Relaxed structures: HfNbTaTiC4

Biaxial strain was applied to HfNbTaTiC4 in the (100) plane. Positive strain is tensile. Indices refer to the conventional cell of the ordered crystal (P-1). The atoms and the rest of the lattice relaxed, so that the only stress is the imposed one.

HfNbTaTiC4 (P-1), relaxed in HSE06:
{"group": "P-1", "cell": {"a": 5.464, "b": 6.309, "c": 6.309, "alpha": 60.07, "beta": 73.19, "gamma": 73.22}, "sites": [["C", "2i", 0.2566, 0.6268, 0.1213], ["C", "2i", 0.2581, 0.1249, 0.1186], ["C", "2i", 0.2584, 0.1221, 0.6285], ["C", "2i", 0.2593, 0.6204, 0.628], ["Hf", "1b", 0, 0, 0.5], ["Hf", "1g", 0, 0.5, 0.5], ["Nb", "1a", 0, 0, 0], ["Nb", "1c", 0, 0.5, 0], ["Ta", "2i", 0.4967, 0.2515, 0.2484], ["Ti", "2i", 0.4974, 0.7516, 0.2482]]}

HfNbTaTiC4 (P-1), -0.8% biaxial strain in the (100) plane, relaxed in r2SCAN:
{"group": "P-1", "cell": {"a": 5.502, "b": 6.283, "c": 6.283, "alpha": 60.07, "beta": 73.37, "gamma": 73.41}, "sites": [["C", "2i", 0.2568, 0.6262, 0.1218], ["C", "2i", 0.2578, 0.1248, 0.1197], ["C", "2i", 0.2581, 0.1224, 0.6275], ["C", "2i", 0.2586, 0.6212, 0.6273], ["Hf", "1b", 0, 0, 0.5], ["Hf", "1g", 0, 0.5, 0.5], ["Nb", "1a", 0, 0, 0], ["Nb", "1c", 0, 0.5, 0], ["Ta", "2i", 0.4972, 0.2511, 0.2489], ["Ti", "2i", 0.4976, 0.7512, 0.2487]]}

HfNbTaTiC4 (P-1), -0.8% biaxial strain in the (100) plane, relaxed in PBEsol:
{"group": "P-1", "cell": {"a": 5.467, "b": 6.241, "c": 6.241, "alpha": 60.08, "beta": 73.37, "gamma": 73.41}, "sites": [["C", "2i", 0.2563, 0.6267, 0.1218], ["C", "2i", 0.2577, 0.1247, 0.1191], ["C", "2i", 0.2582, 0.1226, 0.628], ["C", "2i", 0.2592, 0.6207, 0.6271], ["Hf", "1b", 0, 0, 0.5], ["Hf", "1g", 0, 0.5, 0.5], ["Nb", "1a", 0, 0, 0], ["Nb", "1c", 0, 0.5, 0], ["Ta", "2i", 0.4973, 0.2511, 0.2491], ["Ti", "2i", 0.4977, 0.7512, 0.2488]]}

HfNbTaTiC4 (P-1), -0.8% biaxial strain in the (100) plane, relaxed in HSE06:
{"group": "P-1", "cell": {"a": 5.481, "b": 6.259, "c": 6.259, "alpha": 60.07, "beta": 73.37, "gamma": 73.4}, "sites": [["C", "2i", 0.2567, 0.6269, 0.1215], ["C", "2i", 0.2583, 0.1248, 0.1186], ["C", "2i", 0.2585, 0.1222, 0.6285], ["C", "2i", 0.2595, 0.6203, 0.6277], ["Hf", "1b", 0, 0, 0.5], ["Hf", "1g", 0, 0.5, 0.5], ["Nb", "1a", 0, 0, 0], ["Nb", "1c", 0, 0.5, 0], ["Ta", "2i", 0.4964, 0.2514, 0.2486], ["Ti", "2i", 0.4972, 0.7514, 0.2485]]}

HfNbTaTiC4 (P-1), -1.6% biaxial strain in the (100) plane, relaxed in r2SCAN:
{"group": "P-1", "cell": {"a": 5.52, "b": 6.232, "c": 6.232, "alpha": 60.07, "beta": 73.55, "gamma": 73.59}, "sites": [["C", "2i", 0.2569, 0.6263, 0.122], ["C", "2i", 0.258, 0.1246, 0.1197], ["C", "2i", 0.2582, 0.1225, 0.6275], ["C", "2i", 0.2589, 0.6211, 0.627], ["Hf", "1b", 0, 0, 0.5], ["Hf", "1g", 0, 0.5, 0.5], ["Nb", "1a", 0, 0, 0], ["Nb", "1c", 0, 0.5, 0], ["Ta", "2i", 0.4971, 0.251, 0.2491], ["Ti", "2i", 0.4976, 0.7511, 0.2489]]}

HfNbTaTiC4 (P-1), -1.6% biaxial strain in the (100) plane, relaxed in PBEsol:
{"group": "P-1", "cell": {"a": 5.487, "b": 6.19, "c": 6.191, "alpha": 60.08, "beta": 73.56, "gamma": 73.6}, "sites": [["C", "2i", 0.2563, 0.6268, 0.122], ["C", "2i", 0.2579, 0.1245, 0.1191], ["C", "2i", 0.2584, 0.1227, 0.628], ["C", "2i", 0.2595, 0.6206, 0.6268], ["Hf", "1b", 0, 0, 0.5], ["Hf", "1g", 0, 0.5, 0.5], ["Nb", "1a", 0, 0, 0], ["Nb", "1c", 0, 0.5, 0], ["Ta", "2i", 0.4972, 0.251, 0.2493], ["Ti", "2i", 0.4976, 0.751, 0.249]]}

HfNbTaTiC4 (P-1), -1.6% biaxial strain in the (100) plane, relaxed in HSE06:
{"group": "P-1", "cell": {"a": 5.499, "b": 6.208, "c": 6.208, "alpha": 60.07, "beta": 73.55, "gamma": 73.58}, "sites": [["C", "2i", 0.2567, 0.627, 0.1216], ["C", "2i", 0.2584, 0.1246, 0.1185], ["C", "2i", 0.2586, 0.1223, 0.6285], ["C", "2i", 0.2597, 0.6202, 0.6274], ["Hf", "1b", 0, 0, 0.5], ["Hf", "1g", 0, 0.5, 0.5], ["Nb", "1a", 0, 0, 0], ["Nb", "1c", 0, 0.5, 0], ["Ta", "2i", 0.4963, 0.2513, 0.2489], ["Ti", "2i", 0.4971, 0.7513, 0.2488]]}

HfNbTaTiC4 (P-1), -2.4% biaxial strain in the (100) plane, relaxed in r2SCAN:
{"group": "P-1", "cell": {"a": 5.538, "b": 6.182, "c": 6.182, "alpha": 60.07, "beta": 73.74, "gamma": 73.78}, "sites": [["C", "2i", 0.2569, 0.6264, 0.1221], ["C", "2i", 0.2581, 0.1245, 0.1196], ["C", "2i", 0.2584, 0.1226, 0.6275], ["C", "2i", 0.2592, 0.621, 0.6268], ["Hf", "1b", 0, 0, 0.5], ["Hf", "1g", 0, 0.5, 0.5], ["Nb", "1a", 0, 0, 0], ["Nb", "1c", 0, 0.5, 0], ["Ta", "2i", 0.497, 0.251, 0.2493], ["Ti", "2i", 0.4975, 0.751, 0.2491]]}

HfNbTaTiC4 (P-1), -2.4% biaxial strain in the (100) plane, relaxed in PBEsol:
{"group": "P-1", "cell": {"a": 5.507, "b": 6.14, "c": 6.141, "alpha": 60.08, "beta": 73.75, "gamma": 73.8}, "sites": [["C", "2i", 0.2564, 0.6269, 0.1221], ["C", "2i", 0.258, 0.1243, 0.119], ["C", "2i", 0.2585, 0.1228, 0.6281], ["C", "2i", 0.2597, 0.6205, 0.6265], ["Hf", "1b", 0, 0, 0.5], ["Hf", "1g", 0, 0.5, 0.5], ["Nb", "1a", 0, 0, 0], ["Nb", "1c", 0, 0.5, 0], ["Ta", "2i", 0.4971, 0.2509, 0.2494], ["Ti", "2i", 0.4975, 0.751, 0.2492]]}

HfNbTaTiC4 (P-1), -2.4% biaxial strain in the (100) plane, relaxed in HSE06:
{"group": "P-1", "cell": {"a": 5.516, "b": 6.158, "c": 6.158, "alpha": 60.07, "beta": 73.73, "gamma": 73.77}, "sites": [["C", "2i", 0.2567, 0.6271, 0.1217], ["C", "2i", 0.2585, 0.1245, 0.1185], ["C", "2i", 0.2588, 0.1224, 0.6286], ["C", "2i", 0.26, 0.6201, 0.6272], ["Hf", "1b", 0, 0, 0.5], ["Hf", "1g", 0, 0.5, 0.5], ["Nb", "1a", 0, 0, 0], ["Nb", "1c", 0, 0.5, 0], ["Ta", "2i", 0.4963, 0.2512, 0.2492], ["Ti", "2i", 0.4971, 0.7512, 0.249]]}

HfNbTaTiC4 (P-1), -2.4% biaxial strain in the (100) plane, other dimensions held, relaxed in r2SCAN:
{"group": "P-1", "cell": {"a": 5.47, "b": 6.182, "c": 6.182, "alpha": 60.07, "beta": 73.56, "gamma": 73.59}, "sites": [["C", "2i", 0.2568, 0.6265, 0.1221], ["C", "2i", 0.2582, 0.1244, 0.1194], ["C", "2i", 0.2583, 0.1227, 0.6277], ["C", "2i", 0.2593, 0.6209, 0.6267], ["Hf", "1b", 0, 0, 0.5], ["Hf", "1g", 0, 0.5, 0.5], ["Nb", "1a", 0, 0, 0], ["Nb", "1c", 0, 0.5, 0], ["Ta", "2i", 0.4971, 0.251, 0.2492], ["Ti", "2i", 0.4975, 0.751, 0.2491]]}

HfNbTaTiC4 (P-1), -2.4% biaxial strain in the (100) plane, other dimensions held, relaxed in PBEsol:
{"group": "P-1", "cell": {"a": 5.433, "b": 6.14, "c": 6.141, "alpha": 60.08, "beta": 73.56, "gamma": 73.59}, "sites": [["C", "2i", 0.2563, 0.627, 0.1222], ["C", "2i", 0.2581, 0.1242, 0.1189], ["C", "2i", 0.2584, 0.1229, 0.6282], ["C", "2i", 0.2598, 0.6204, 0.6264], ["Hf", "1b", 0, 0, 0.5], ["Hf", "1g", 0, 0.5, 0.5], ["Nb", "1a", 0, 0, 0], ["Nb", "1c", 0, 0.5, 0], ["Ta", "2i", 0.4971, 0.251, 0.2494], ["Ti", "2i", 0.4975, 0.751, 0.2492]]}

HfNbTaTiC4 (P-1), -2.4% biaxial strain in the (100) plane, other dimensions held, relaxed in HSE06:
{"group": "P-1", "cell": {"a": 5.45, "b": 6.158, "c": 6.158, "alpha": 60.07, "beta": 73.56, "gamma": 73.59}, "sites": [["C", "2i", 0.2566, 0.6272, 0.1218], ["C", "2i", 0.2586, 0.1244, 0.1183], ["C", "2i", 0.2587, 0.1225, 0.6287], ["C", "2i", 0.2601, 0.62, 0.6271], ["Hf", "1b", 0, 0, 0.5], ["Hf", "1g", 0, 0.5, 0.5], ["Nb", "1a", 0, 0, 0], ["Nb", "1c", 0, 0.5, 0], ["Ta", "2i", 0.4963, 0.2512, 0.2491], ["Ti", "2i", 0.497, 0.7512, 0.249]]}
